Relaxed structures: AlAs

In AlAs, every As atom was replaced by N, P or Sb. Each began in the structure of AlAs, and the atoms and the lattice relaxed within its symmetry.

AlP (P63mc), held on the lattice of AlAs, relaxed in PBE (VASP):
{"group": "P6_3mc", "cell": {"a": 4.045, "c": 6.647}, "sites": [["Al", "2b", "1/3", "2/3", 0.9994], ["P", "2b", "1/3", "2/3", 0.3746]]}
